Relaxed structures: Y3SnTe2

In Y3SnTe2, one Te atom in 12 (site 2 of 2) was replaced by P, Se or I. All runs used one cell of 36 atoms, in which the atoms and the lattice relaxed.

Y3SnTe2 (C2/c), relaxed in r2SCAN:
{"group": "C2/c", "cell": {"a": 7.62, "b": 13.141, "c": 7.595, "beta": 109.6}, "sites": [["Sn", "4e", 0, 0.0874, 0.75], ["Te", "4e", 0, 0.2543, 0.25], ["Te", "4e", 0, 0.4176, 0.75], ["Y", "4c", 0.25, 0.25, 0], ["Y", "8f", 0.2343, 0.0785, 0.4977]]}

Y3SnTe2 (C2/c), relaxed in PBEsol:
{"group": "C2/c", "cell": {"a": 7.501, "b": 12.944, "c": 7.483, "beta": 109.56}, "sites": [["Sn", "4e", 0, 0.0869, 0.75], ["Te", "4e", 0, 0.254, 0.25], ["Te", "4e", 0, 0.4176, 0.75], ["Y", "4c", 0.25, 0.25, 0], ["Y", "8f", 0.2377, 0.0797, 0.4976]]}

Y3SnTe2 (C2/c), relaxed in r2SCAN+D3(BJ):
{"group": "C2/c", "cell": {"a": 7.575, "b": 13.065, "c": 7.551, "beta": 109.58}, "sites": [["Sn", "4e", 0, 0.0874, 0.75], ["Te", "4e", 0, 0.2544, 0.25], ["Te", "4e", 0, 0.4176, 0.75], ["Y", "4c", 0.25, 0.25, 0], ["Y", "8f", 0.235, 0.0787, 0.4975]]}

Y3SnTe2 (C2/c), relaxed in HSE06:
{"group": "C2/c", "cell": {"a": 7.59, "b": 13.091, "c": 7.567, "beta": 109.57}, "sites": [["Sn", "4e", 0, 0.0876, 0.75], ["Te", "4e", 0, 0.2546, 0.25], ["Te", "4e", 0, 0.4177, 0.75], ["Y", "4c", 0.25, 0.25, 0], ["Y", "8f", 0.2348, 0.0787, 0.4973]]}

Y3SnTe2 (C2/c), relaxed in HSE12s:
{"group": "C2/c", "cell": {"a": 7.594, "b": 13.099, "c": 7.572, "beta": 109.57}, "sites": [["Sn", "4e", 0, 0.0876, 0.75], ["Te", "4e", 0, 0.2546, 0.25], ["Te", "4e", 0, 0.4177, 0.75], ["Y", "4c", 0.25, 0.25, 0], ["Y", "8f", 0.235, 0.0788, 0.4973]]}

P substituting for Te (site 2 of 2) in Y3SnTe2 (C2/c), 1 in 12, relaxed in r2SCAN:
36
Lattice="-1.2561 -6.5517 -7.1285 -1.2561 6.5517 -7.1285 10.1035 0 -7.1337" pbc="T T T"
Y 4.563 1.031 -17.795
Y 8.239 -0.878 -17.703
Te 1.906 1.079 -16.05
Sn 5.713 -1.139 -16.03
Y -0.719 1.024 -14.26
Y 7.018 1.037 -14.334
Y 6.967 -3.269 -14.249
Y 3.289 -1.016 -14.236
Y 7.076 5.509 -14.232
Sn 8.225 -5.415 -12.471
Te 4.428 -3.337 -12.478
Te 0.62 -1.131 -12.524
Sn 4.428 1.153 -12.478
Te 8.237 -1.131 -12.431
Te 8.252 3.269 -12.435
Y 1.889 -3.269 -10.707
Y 5.568 -1.016 -10.72
Y 5.699 3.277 -10.702
Y 1.839 1.037 -10.621
Y -1.786 3.112 -10.559
Te -0.624 -3.234 -8.911
Te 6.955 -3.219 -8.904
Sn 3.143 -1.139 -8.926
P -0.624 1.087 -8.911
Te 6.95 1.079 -8.906
Te 3.158 3.333 -8.923
Sn -0.624 5.409 -8.911
Y 0.618 -0.878 -7.253
Y 0.539 3.112 -7.263
Y 4.294 1.031 -7.161
Y 4.414 -3.274 -7.125
Te 1.861 -3.283 -5.392
Sn 1.887 1.137 -5.356
Te 5.684 -1.071 -5.349
Y 3.036 -1.043 -3.595
Y -0.528 1.024 -3.562

P substituting for Te (site 2 of 2) in Y3SnTe2 (C2/c), 1 in 12, relaxed in PBEsol:
36
Lattice="-1.2386 -6.4516 -7.0235 -1.2386 6.4516 -7.0235 9.9491 0 -7.0262" pbc="T T T"
Y 4.461 1.03 -17.531
Sn 5.622 -1.11 -15.788
Te 1.873 1.064 -15.811
Y -0.687 1.024 -14.051
Y 6.945 1.038 -14.113
Y 6.857 -3.22 -14.038
Y 3.205 -1.02 -14.027
Y 6.937 5.41 -14.024
Sn 8.095 -5.341 -12.287
Te 4.359 -3.282 -12.293
Te 0.599 -1.125 -12.347
Sn 4.359 1.127 -12.293
Te 8.118 -1.125 -12.239
Te 8.133 3.237 -12.241
Y 5.512 -1.02 -10.559
Y 1.86 -3.22 -10.547
Y 1.772 1.038 -10.473
Y 5.613 3.231 -10.54
Y -1.821 -0.882 -10.416
Y -1.767 3.068 -10.407
Te -0.616 -3.19 -8.78
Te 6.848 -3.18 -8.768
Sn 3.095 -1.11 -8.798
P -0.616 1.07 -8.78
Te 6.844 1.064 -8.775
Te 3.108 3.272 -8.794
Sn -0.616 5.334 -8.78
Y 0.535 3.068 -7.152
Y 0.589 -0.882 -7.143
Y 4.257 1.03 -7.054
Y 4.343 -3.221 -7.022
Te 1.823 -3.215 -5.321
Te 5.597 -1.056 -5.269
Sn 1.861 1.111 -5.275
Y 3.019 -1.041 -3.538
Y -0.545 1.024 -3.508

P substituting for Te (site 2 of 2) in Y3SnTe2 (C2/c), 1 in 12, relaxed in r2SCAN+D3(BJ):
36
Lattice="-1.2503 -6.5136 -7.0878 -1.2503 6.5136 -7.0878 10.0458 0 -7.0909" pbc="T T T"
Y 4.528 1.028 -17.691
Y 8.19 -0.878 -17.602
Te 1.892 1.072 -15.957
Sn 5.677 -1.13 -15.935
Y 6.925 -3.25 -14.166
Y 3.261 -1.015 -14.153
Y -0.713 1.021 -14.18
Y 6.983 1.035 -14.248
Y 7.029 5.475 -14.149
Te 0.611 -1.127 -12.454
Sn 8.176 -5.384 -12.399
Te 4.401 -3.318 -12.405
Te 8.191 -1.127 -12.357
Sn 4.401 1.145 -12.405
Te 8.206 3.253 -12.36
Y 5.542 -1.015 -10.658
Y 1.877 -3.25 -10.645
Y 1.82 1.035 -10.563
Y 5.666 3.259 -10.639
Y -1.781 3.097 -10.501
Te -0.622 -3.215 -8.86
Sn 3.125 -1.13 -8.876
P -0.622 1.081 -8.86
Te 6.91 1.072 -8.854
Te 3.139 3.312 -8.873
Sn -0.622 5.379 -8.86
Te 6.914 -3.201 -8.85
Y 0.612 -0.878 -7.209
Y 0.538 3.097 -7.219
Y 4.387 -3.254 -7.084
Y 4.275 1.028 -7.12
Te 1.847 -3.261 -5.364
Te 5.652 -1.065 -5.318
Sn 1.877 1.13 -5.324
Y 3.024 -1.039 -3.574
Y -0.53 1.021 -3.54

P substituting for Te (site 2 of 2) in Y3SnTe2 (C2/c), 1 in 12, relaxed in HSE06:
36
Lattice="-1.2535 -6.5278 -7.1046 -1.2535 6.5278 -7.1046 10.0665 0 -7.107" pbc="T T T"
Y 4.538 1.03 -17.73
Sn 5.689 -1.136 -15.973
Te 1.895 1.073 -15.995
Y 6.996 1.036 -14.283
Y 6.939 -3.257 -14.199
Y 3.269 -1.016 -14.184
Y -0.715 1.023 -14.213
Y 7.044 5.486 -14.18
Te 0.612 -1.13 -12.485
Sn 8.193 -5.393 -12.427
Te 4.41 -3.33 -12.434
Te 8.207 -1.13 -12.384
Sn 4.41 1.15 -12.434
Te 8.222 3.257 -12.387
Y 1.88 -3.257 -10.67
Y 5.551 -1.016 -10.685
Y 5.677 3.266 -10.663
Y 1.824 1.036 -10.586
Y -1.858 -0.876 -10.535
Y -1.782 3.1 -10.524
Te -0.624 -3.22 -8.881
Te 6.928 -3.204 -8.871
Sn 3.131 -1.136 -8.896
P -0.624 1.082 -8.881
Te 6.924 1.073 -8.874
Te 3.145 3.324 -8.893
Sn -0.624 5.389 -8.881
Y 0.611 -0.876 -7.227
Y 0.535 3.1 -7.238
Y 4.396 -3.262 -7.101
Y 4.281 1.03 -7.139
Te 1.851 -3.27 -5.377
Te 5.663 -1.065 -5.33
Sn 1.88 1.134 -5.337
Y 3.029 -1.042 -3.585
Y -0.532 1.023 -3.549

P substituting for Te (site 2 of 2) in Y3SnTe2 (C2/c), 1 in 12, relaxed in HSE12s:
36
Lattice="-1.2545 -6.5318 -7.1094 -1.2545 6.5318 -7.1094 10.0715 0 -7.1113" pbc="T T T"
Y 4.537 1.031 -17.742
Sn 5.69 -1.136 -15.984
Te 1.895 1.074 -16.006
Y 7 1.037 -14.293
Y 6.942 -3.259 -14.208
Y 3.267 -1.018 -14.193
Y -0.715 1.025 -14.222
Y 7.045 5.489 -14.189
Te 0.611 -1.13 -12.492
Sn 8.196 -5.397 -12.435
Te 4.412 -3.331 -12.443
Te 8.212 -1.13 -12.393
Sn 4.412 1.15 -12.443
Te 8.225 3.259 -12.396
Y 1.881 -3.259 -10.677
Y 5.556 -1.018 -10.692
Y 5.679 3.268 -10.671
Y 1.823 1.037 -10.592
Y -1.859 -0.876 -10.542
Y -1.783 3.102 -10.53
Te -0.624 -3.222 -8.887
Te 6.931 -3.206 -8.877
Sn 3.133 -1.136 -8.902
P -0.624 1.083 -8.887
Te 6.928 1.074 -8.879
Te 3.146 3.325 -8.899
Sn -0.624 5.393 -8.887
Y 0.611 -0.876 -7.232
Y 0.535 3.102 -7.243
Y 4.398 -3.264 -7.105
Y 4.286 1.031 -7.143
Te 1.853 -3.273 -5.38
Te 5.666 -1.066 -5.333
Sn 1.882 1.135 -5.341
Y 3.032 -1.043 -3.587
Y -0.534 1.025 -3.552

Se substituting for Te (site 2 of 2) in Y3SnTe2 (C2/c), 1 in 12, relaxed in r2SCAN:
36
Lattice="-1.2557 -6.5516 -7.1322 -1.2557 6.5516 -7.1322 10.1289 0 -7.1425" pbc="T T T"
Y 8.197 -0.948 -17.781
Y 4.572 1.032 -17.813
Te 1.917 1.079 -16.057
Sn 5.728 -1.138 -16.044
Y 6.984 -3.274 -14.264
Y 3.295 -1.027 -14.252
Y 6.931 1.031 -14.293
Y 7.094 5.516 -14.247
Sn 8.249 -5.41 -12.481
Te 4.444 -3.336 -12.487
Te 0.631 -1.11 -12.511
Te 8.256 -1.11 -12.463
Sn 4.444 1.148 -12.487
Te 8.263 3.248 -12.464
Y 1.903 -3.274 -10.711
Y 5.592 -1.027 -10.723
Y 1.957 1.031 -10.682
Y 5.713 3.28 -10.706
Y -1.834 3.193 -10.63
Te -0.621 -3.22 -8.916
Te 6.978 -3.223 -8.912
Sn 3.159 -1.138 -8.931
Se -0.621 1.086 -8.916
Te 6.97 1.079 -8.917
Te 3.165 3.328 -8.931
Sn -0.621 5.402 -8.916
Y 0.69 -0.948 -7.193
Y 4.315 1.032 -7.162
Y 0.592 3.193 -7.202
Y 0.537 -5.525 -7.145
Y 4.43 -3.272 -7.137
Te 1.88 -3.303 -5.379
Te 5.699 -1.074 -5.355
Sn 1.894 1.141 -5.362
Y 3.049 -1.036 -3.596
Y -0.523 1.026 -3.555

Se substituting for Te (site 2 of 2) in Y3SnTe2 (C2/c), 1 in 12, relaxed in PBEsol:
36
Lattice="-1.2368 -6.4543 -7.0276 -1.2368 6.4543 -7.0276 9.9692 0 -7.0365" pbc="T T T"
Y 8.095 -0.945 -17.517
Y 4.473 1.031 -17.549
Sn 5.637 -1.113 -15.806
Te 1.886 1.063 -15.82
Y 6.872 -3.226 -14.055
Y 6.861 1.032 -14.081
Y 3.217 -1.028 -14.042
Y 6.954 5.419 -14.038
Sn 8.117 -5.338 -12.298
Te 4.372 -3.283 -12.303
Te 0.617 -1.103 -12.335
Te 8.128 -1.103 -12.272
Sn 4.372 1.125 -12.303
Te 8.136 3.214 -12.272
Y 1.873 -3.226 -10.552
Y 5.528 -1.028 -10.565
Y 1.884 1.032 -10.526
Y -1.805 3.142 -10.472
Y 5.623 3.233 -10.547
Te -0.612 -3.18 -8.785
Te 6.867 -3.181 -8.779
Sn 3.108 -1.113 -8.801
Se -0.612 1.07 -8.785
Te 6.859 1.063 -8.787
Te 3.115 3.274 -8.801
Sn -0.612 5.329 -8.785
Y 0.65 -0.945 -7.09
Y 4.272 1.031 -7.058
Y 0.581 3.142 -7.099
Y 0.553 -5.429 -7.041
Y 4.359 -3.221 -7.033
Te 1.845 -3.241 -5.307
Te 5.609 -1.058 -5.276
Sn 1.865 1.116 -5.281
Y 3.027 -1.035 -3.542
Y -0.541 1.025 -3.502

Se substituting for Te (site 2 of 2) in Y3SnTe2 (C2/c), 1 in 12, relaxed in r2SCAN+D3(BJ):
36
Lattice="-1.2496 -6.5136 -7.0906 -1.2496 6.5136 -7.0906 10.0664 0 -7.0984" pbc="T T T"
Y 8.149 -0.946 -17.677
Y 4.535 1.03 -17.706
Te 1.903 1.072 -15.963
Sn 5.691 -1.131 -15.948
Y 6.939 -3.255 -14.179
Y 3.267 -1.025 -14.166
Y 6.895 1.029 -14.209
Y 7.042 5.48 -14.16
Sn 8.197 -5.38 -12.406
Te 4.414 -3.317 -12.413
Te 0.624 -1.105 -12.439
Te 8.205 -1.105 -12.387
Sn 4.414 1.141 -12.413
Te 8.211 3.231 -12.387
Y 5.561 -1.025 -10.66
Y 1.89 -3.255 -10.647
Y 1.934 1.029 -10.617
Y -1.826 3.175 -10.568
Y 5.676 3.261 -10.641
Te -0.619 -3.202 -8.864
Te 6.934 -3.204 -8.858
Sn 3.138 -1.131 -8.878
Se -0.619 1.079 -8.864
Te 6.926 1.072 -8.864
Te 3.144 3.31 -8.878
Sn -0.619 5.371 -8.864
Y 0.587 3.175 -7.16
Y 0.538 -5.49 -7.105
Y 4.402 -3.253 -7.094
Y 0.679 -0.946 -7.149
Y 4.293 1.03 -7.121
Te 1.867 -3.283 -5.348
Te 5.664 -1.068 -5.322
Sn 1.881 1.134 -5.33
Y 3.035 -1.033 -3.575
Y -0.526 1.024 -3.532

Se substituting for Te (site 2 of 2) in Y3SnTe2 (C2/c), 1 in 12, relaxed in HSE06:
36
Lattice="-1.2522 -6.5275 -7.1069 -1.2522 6.5275 -7.1069 10.0869 0 -7.1147" pbc="T T T"
Y 8.166 -0.947 -17.719
Y 4.546 1.032 -17.745
Sn 5.702 -1.135 -15.985
Te 1.906 1.073 -16
Y 6.953 -3.262 -14.212
Y 3.275 -1.027 -14.197
Y 6.906 1.031 -14.242
Y 7.058 5.492 -14.191
Te 0.625 -1.107 -12.468
Sn 8.213 -5.389 -12.435
Te 4.423 -3.328 -12.442
Te 8.221 -1.107 -12.415
Sn 4.423 1.146 -12.442
Te 8.228 3.235 -12.416
Y 1.894 -3.262 -10.672
Y 5.572 -1.027 -10.687
Y 5.688 3.268 -10.666
Y 1.94 1.031 -10.641
Y -1.829 3.181 -10.592
Te -0.62 -3.206 -8.884
Te 6.947 -3.207 -8.878
Sn 3.144 -1.135 -8.898
Se -0.62 1.081 -8.884
Te 6.94 1.073 -8.884
Te 3.151 3.32 -8.898
Sn -0.62 5.381 -8.884
Y 0.681 -0.947 -7.165
Y 0.588 3.181 -7.176
Y 0.539 -5.502 -7.121
Y 4.411 -3.26 -7.111
Y 4.301 1.032 -7.138
Te 1.871 -3.293 -5.361
Te 5.675 -1.069 -5.335
Sn 1.885 1.139 -5.342
Y 3.041 -1.036 -3.585
Y -0.527 1.026 -3.54

Se substituting for Te (site 2 of 2) in Y3SnTe2 (C2/c), 1 in 12, relaxed in HSE12s:
36
Lattice="-1.2527 -6.5315 -7.1118 -1.2527 6.5315 -7.1118 10.0915 0 -7.1196" pbc="T T T"
Y 4.546 1.033 -17.757
Y 8.171 -0.948 -17.73
Sn 5.704 -1.136 -15.996
Te 1.907 1.074 -16.011
Y 6.911 1.032 -14.253
Y 6.956 -3.264 -14.221
Y 3.274 -1.028 -14.207
Y 7.059 5.494 -14.201
Te 4.425 -3.329 -12.45
Te 0.626 -1.107 -12.476
Sn 4.425 1.146 -12.45
Sn 8.217 -5.392 -12.443
Te 8.225 -1.107 -12.425
Te 8.231 3.237 -12.425
Y 1.894 -3.264 -10.679
Y 5.576 -1.028 -10.694
Y 5.69 3.27 -10.673
Y 1.939 1.032 -10.648
Y -1.829 3.183 -10.599
Te -0.621 -3.209 -8.89
Te 6.951 -3.21 -8.884
Sn 3.146 -1.136 -8.904
Se -0.621 1.082 -8.89
Te 6.943 1.074 -8.89
Te 3.152 3.322 -8.904
Sn -0.621 5.385 -8.89
Y 0.679 -0.948 -7.17
Y 0.588 3.183 -7.181
Y 0.541 -5.504 -7.126
Y 4.413 -3.262 -7.115
Y 4.305 1.033 -7.143
Te 1.872 -3.295 -5.364
Te 5.678 -1.07 -5.338
Sn 1.886 1.139 -5.346
Y 3.044 -1.037 -3.587
Y -0.529 1.027 -3.543

I substituting for Te (site 2 of 2) in Y3SnTe2 (C2/c), 1 in 12, relaxed in r2SCAN:
36
Lattice="-1.2696 -6.5704 -7.158 -1.2696 6.5704 -7.158 10.1821 0 -7.1579" pbc="T T T"
Y 8.1 -1.116 -17.991
Y 4.574 1.029 -17.88
Sn 5.734 -1.154 -16.116
Te 1.914 1.082 -16.103
Y 7.003 -3.29 -14.32
Y 3.298 -1.034 -14.304
Y 6.804 1.028 -14.317
Y 3.189 3.282 -14.317
Y 7.119 5.546 -14.303
Te 8.264 -1.042 -12.567
Te 8.259 3.188 -12.569
Sn 8.282 -5.416 -12.517
Te 4.458 -3.342 -12.526
Te 0.652 -1.042 -12.486
Sn 4.458 1.146 -12.526
Te 0.658 3.188 -12.484
Y 9.494 -3.191 -10.806
Y 1.914 -3.29 -10.733
Y 5.619 -1.034 -10.749
Y 2.113 1.028 -10.735
Y 5.728 3.282 -10.736
Te 7.005 -3.227 -8.955
Te -0.633 -3.204 -8.947
Sn 3.183 -1.154 -8.936
I -0.633 1.067 -8.947
Te 7.003 1.082 -8.949
Te 3.182 3.344 -8.94
Sn -0.633 5.408 -8.947
Y 0.517 -5.535 -7.182
Y 4.343 1.029 -7.172
Y 0.817 -1.116 -7.062
Y 0.693 3.379 -7.089
Te 5.728 -1.083 -5.368
Sn 1.904 1.154 -5.378
Y 3.067 -1.025 -3.592
Y -0.513 1.036 -3.555

I substituting for Te (site 2 of 2) in Y3SnTe2 (C2/c), 1 in 12, relaxed in PBEsol:
36
Lattice="-1.2494 -6.4738 -7.0543 -1.2494 6.4738 -7.0543 10.0171 0 -7.0537" pbc="T T T"
Y 8.004 -1.104 -17.721
Y 4.474 1.03 -17.62
Sn 5.641 -1.131 -15.883
Te 1.883 1.066 -15.871
Y 6.889 -3.241 -14.111
Y 3.22 -1.032 -14.095
Y 6.727 1.027 -14.116
Y 3.137 3.233 -14.108
Y 6.978 5.448 -14.093
Te 8.128 -1.03 -12.378
Te 8.125 3.147 -12.382
Sn 8.148 -5.344 -12.335
Te 4.386 -3.288 -12.345
Te 0.643 -1.03 -12.311
Sn 4.386 1.123 -12.345
Te 0.647 3.147 -12.308
Y 1.882 -3.241 -10.578
Y 9.348 -3.157 -10.639
Y 5.551 -1.032 -10.595
Y 2.044 1.027 -10.573
Y 5.634 3.233 -10.581
Te -0.623 -3.165 -8.818
Te 6.889 -3.181 -8.824
Sn 3.13 -1.131 -8.807
I -0.623 1.055 -8.818
Te 6.888 1.066 -8.818
Te 3.131 3.293 -8.811
Sn -0.623 5.338 -8.818
Y 0.536 -5.438 -7.078
Y 4.297 1.03 -7.069
Y 0.768 -1.104 -6.968
Y 0.673 3.317 -6.996
Te 5.635 -1.068 -5.29
Sn 1.873 1.13 -5.3
Y 3.043 -1.026 -3.542
Y -0.533 1.035 -3.504

I substituting for Te (site 2 of 2) in Y3SnTe2 (C2/c), 1 in 12, relaxed in r2SCAN+D3(BJ):
36
Lattice="-1.2625 -6.5332 -7.1177 -1.2625 6.5332 -7.1177 10.1184 0 -7.1164" pbc="T T T"
Y 8.058 -1.108 -17.885
Y 4.539 1.027 -17.778
Sn 5.697 -1.146 -16.024
Te 1.901 1.075 -16.013
Y 6.958 -3.271 -14.238
Y 3.27 -1.032 -14.221
Y 6.769 1.026 -14.238
Y 3.167 3.264 -14.235
Y 7.068 5.51 -14.22
Te 4.429 -3.323 -12.455
Te 8.212 -1.038 -12.493
Sn 4.429 1.139 -12.455
Te 8.207 3.171 -12.495
Sn 8.23 -5.387 -12.445
Te 0.647 -1.038 -12.417
Te 0.652 3.171 -12.415
Y 1.901 -3.271 -10.673
Y 9.437 -3.179 -10.74
Y 5.589 -1.032 -10.689
Y 2.09 1.026 -10.672
Y 5.692 3.264 -10.675
Te -0.63 -3.187 -8.897
Te 6.96 -3.208 -8.903
Sn 3.162 -1.146 -8.886
I -0.63 1.062 -8.897
Te 6.958 1.075 -8.897
Te 3.161 3.325 -8.89
Sn -0.63 5.379 -8.897
Y 0.52 -5.5 -7.142
Y 4.32 1.027 -7.133
Y 0.684 3.355 -7.053
Y 0.801 -1.108 -7.026
Te 5.692 -1.077 -5.337
Sn 1.891 1.146 -5.347
Y 3.053 -1.023 -3.573
Y -0.517 1.033 -3.534

I substituting for Te (site 2 of 2) in Y3SnTe2 (C2/c), 1 in 12, relaxed in HSE06:
36
Lattice="-1.2648 -6.5455 -7.1366 -1.2648 6.5455 -7.1366 10.137 0 -7.1353" pbc="T T T"
Y 8.068 -1.116 -17.937
Y 4.547 1.028 -17.823
Sn 5.708 -1.152 -16.067
Te 1.904 1.076 -16.055
Y 6.971 -3.279 -14.275
Y 3.278 -1.033 -14.258
Y 6.778 1.027 -14.278
Y 3.174 3.268 -14.273
Y 7.082 5.522 -14.256
Sn 8.246 -5.395 -12.477
Te 4.438 -3.333 -12.488
Te 8.226 -1.034 -12.53
Sn 4.438 1.143 -12.488
Te 8.221 3.171 -12.531
Te 0.649 -1.034 -12.447
Te 0.654 3.171 -12.445
Y 9.45 -3.178 -10.772
Y 1.904 -3.279 -10.701
Y 5.598 -1.033 -10.719
Y 2.098 1.027 -10.698
Y 5.701 3.268 -10.704
Te -0.631 -3.188 -8.921
Te 6.973 -3.21 -8.927
Sn 3.168 -1.152 -8.909
I -0.631 1.061 -8.921
Te 6.972 1.076 -8.922
Te 3.167 3.336 -8.913
Sn -0.631 5.386 -8.921
Y 0.519 -5.51 -7.164
Y 4.328 1.028 -7.154
Y 0.69 3.368 -7.068
Y 0.807 -1.116 -7.04
Te 5.702 -1.078 -5.352
Sn 1.894 1.15 -5.363
Y 3.058 -1.024 -3.584
Y -0.516 1.035 -3.541

I substituting for Te (site 2 of 2) in Y3SnTe2 (C2/c), 1 in 12, relaxed in HSE12s:
36
Lattice="-1.2648 -6.5499 -7.1416 -1.2648 6.5499 -7.1416 10.1414 0 -7.1411" pbc="T T T"
Y 8.076 -1.117 -17.949
Y 4.549 1.03 -17.836
Sn 5.712 -1.152 -16.079
Te 1.906 1.077 -16.066
Y 6.975 -3.281 -14.286
Y 3.279 -1.034 -14.268
Y 6.784 1.029 -14.288
Y 3.176 3.271 -14.283
Y 7.084 5.524 -14.267
Sn 8.25 -5.399 -12.486
Te 4.44 -3.334 -12.497
Te 0.651 -1.036 -12.456
Te 8.23 -1.036 -12.538
Sn 4.44 1.144 -12.497
Te 0.655 3.174 -12.455
Te 8.226 3.174 -12.54
Y 9.455 -3.181 -10.78
Y 1.905 -3.281 -10.709
Y 5.602 -1.034 -10.727
Y 2.097 1.029 -10.707
Y 5.705 3.271 -10.712
Te -0.63 -3.192 -8.927
Te 6.976 -3.212 -8.934
Sn 3.169 -1.152 -8.916
I -0.63 1.062 -8.927
Te 6.975 1.077 -8.928
Te 3.169 3.337 -8.92
Sn -0.63 5.389 -8.927
Y 0.522 -5.514 -7.169
Y 4.331 1.03 -7.159
Y 0.69 3.369 -7.073
Y 0.805 -1.117 -7.046
Te 5.705 -1.079 -5.356
Sn 1.895 1.151 -5.367
Y 3.061 -1.026 -3.587
Y -0.518 1.036 -3.544
